Relaxed structures: HfSn2GeO8

In HfSn2GeO8, every Sn atom was replaced by Ti or Pb. Each began in the structure of HfSn2GeO8, and the atoms and the lattice relaxed within its symmetry.

HfSn2GeO8 (Imm2), relaxed in r2SCAN (our DFT code):
{"group": "Imm2", "cell": {"a": 6.633, "b": 6.664, "c": 6.256}, "sites": [["Ge", "2b", 0, 0.5, 0.2474], ["Hf", "2a", 0, 0, 0.9985], ["O", "4c", 0.1983, 0, 0.251], ["O", "4c", 0.2057, 0, 0.7481], ["O", "4d", 0, 0.3118, 0.0191], ["O", "4d", 0, 0.3125, 0.4834], ["Sn", "2a", 0, 0, 0.4989], ["Sn", "2b", 0, 0.5, 0.7519]]}

HfSn2GeO8 (Imm2), relaxed in PBEsol (our DFT code):
{"group": "Imm2", "cell": {"a": 6.646, "b": 6.672, "c": 6.269}, "sites": [["Ge", "2b", 0, 0.5, 0.2471], ["Hf", "2a", 0, 0, 0.9981], ["O", "4c", 0.1977, 0, 0.2499], ["O", "4c", 0.2052, 0, 0.7491], ["O", "4d", 0, 0.3112, 0.019], ["O", "4d", 0, 0.3126, 0.4837], ["Sn", "2a", 0, 0, 0.4989], ["Sn", "2b", 0, 0.5, 0.7523]]}

HfSn2GeO8 (Imm2), relaxed in BEEF-vdW (VASP):
{"group": "Imm2", "cell": {"a": 6.727, "b": 6.756, "c": 6.339}, "sites": [["Ge", "2b", 0, 0.5, 0.2469], ["Hf", "2a", 0, 0, 0.9991], ["O", "4c", 0.1971, 0, 0.2488], ["O", "4c", 0.2038, 0, 0.7506], ["O", "4d", 0, 0.3107, 0.0184], ["O", "4d", 0, 0.3127, 0.4837], ["Sn", "2a", 0, 0, 0.499], ["Sn", "2b", 0, 0.5, 0.752]]}

HfTi2GeO8 (Imm2), relaxed in r2SCAN (our DFT code):
{"group": "Imm2", "cell": {"a": 6.487, "b": 6.562, "c": 6.024}, "sites": [["Ge", "2b", 0, 0.5, 0.247], ["Hf", "2a", 0, 0, 0.9999], ["O", "4c", 0.2005, 0, 0.2652], ["O", "4c", 0.2039, 0, 0.7378], ["O", "4d", 0, 0.3108, 0.4915], ["O", "4d", 0, 0.3133, 0.0081], ["Ti", "2a", 0, 0, 0.4983], ["Ti", "2b", 0, 0.5, 0.7496]]}

HfTi2GeO8 (Imm2), relaxed in PBEsol (our DFT code):
{"group": "Imm2", "cell": {"a": 6.489, "b": 6.56, "c": 6.012}, "sites": [["Ge", "2b", 0, 0.5, 0.247], ["Hf", "2a", 0, 0, 0.0003], ["O", "4c", 0.2003, 0, 0.2658], ["O", "4c", 0.2032, 0, 0.7376], ["O", "4d", 0, 0.3104, 0.4929], ["O", "4d", 0, 0.3129, 0.0066], ["Ti", "2a", 0, 0, 0.4982], ["Ti", "2b", 0, 0.5, 0.7488]]}

HfTi2GeO8 (Imm2), relaxed in BEEF-vdW (VASP):
{"group": "Imm2", "cell": {"a": 6.568, "b": 6.639, "c": 6.082}, "sites": [["Ge", "2b", 0, 0.5, 0.2468], ["Hf", "2a", 0, 0, 0.9998], ["O", "4c", 0.1993, 0, 0.2641], ["O", "4c", 0.2022, 0, 0.739], ["O", "4d", 0, 0.3109, 0.4935], ["O", "4d", 0, 0.3123, 0.0067], ["Ti", "2a", 0, 0, 0.4974], ["Ti", "2b", 0, 0.5, 0.7493]]}

HfPb2GeO8 (Imm2), relaxed in PBEsol (our DFT code):
{"group": "Imm2", "cell": {"a": 6.782, "b": 6.798, "c": 6.485}, "sites": [["Ge", "2b", 0, 0.5, 0.2536], ["Hf", "2a", 0, 0, 0.0034], ["O", "4c", 0.1837, 0.5, 0.027], ["O", "4c", 0.1906, 0.5, 0.4705], ["O", "4d", 0, 0.194, 0.7609], ["O", "4d", 0, 0.208, 0.24], ["Pb", "2a", 0, 0, 0.4991], ["Pb", "2b", 0, 0.5, 0.747]]}

HfPb2GeO8 (Imm2), relaxed in BEEF-vdW (VASP):
{"group": "Imm2", "cell": {"a": 6.883, "b": 6.9, "c": 6.568}, "sites": [["Ge", "2b", 0, 0.5, 0.2537], ["Hf", "2a", 0, 0, 0.0018], ["O", "4c", 0.1834, 0.5, 0.0278], ["O", "4c", 0.1909, 0.5, 0.4707], ["O", "4d", 0, 0.1934, 0.7624], ["O", "4d", 0, 0.2062, 0.2381], ["Pb", "2a", 0, 0, 0.4991], ["Pb", "2b", 0, 0.5, 0.7474]]}

HfTi2GeO8 (Imm2), held on the lattice of HfSn2GeO8, relaxed in r2SCAN (our DFT code):
{"group": "Imm2", "cell": {"a": 6.633, "b": 6.664, "c": 6.256}, "sites": [["Ge", "2b", 0, 0.5, 0.2459], ["Hf", "2a", 0, 0, 0.9985], ["O", "4c", 0.198, 0, 0.2651], ["O", "4c", 0.2003, 0, 0.7389], ["O", "4d", 0, 0.3136, 0.4924], ["O", "4d", 0, 0.3147, 0.0087], ["Ti", "2a", 0, 0, 0.4954], ["Ti", "2b", 0, 0.5, 0.7498]]}

HfTi2GeO8 (Imm2), held on the lattice of HfSn2GeO8, relaxed in PBEsol (our DFT code):
{"group": "Imm2", "cell": {"a": 6.645, "b": 6.672, "c": 6.269}, "sites": [["Ge", "2b", 0, 0.5, 0.2454], ["Hf", "2a", 0, 0, 0.9975], ["O", "4c", 0.1969, 0, 0.2661], ["O", "4c", 0.1994, 0, 0.7393], ["O", "4d", 0, 0.3138, 0.495], ["O", "4d", 0, 0.3144, 0.0071], ["Ti", "2a", 0, 0, 0.4935], ["Ti", "2b", 0, 0.5, 0.7486]]}

HfTi2GeO8 (Imm2), held on the lattice of HfSn2GeO8, relaxed in BEEF-vdW (VASP):
{"group": "Imm2", "cell": {"a": 6.728, "b": 6.757, "c": 6.339}, "sites": [["Ge", "2b", 0, 0.5, 0.2418], ["Hf", "2a", 0, 0, 0.9938], ["O", "4c", 0.1952, 0, 0.2661], ["O", "4c", 0.1998, 0, 0.743], ["O", "4d", 0, 0.313, 0.0075], ["O", "4d", 0, 0.3138, 0.4985], ["Ti", "2a", 0, 0, 0.4891], ["Ti", "2b", 0, 0.5, 0.745]]}
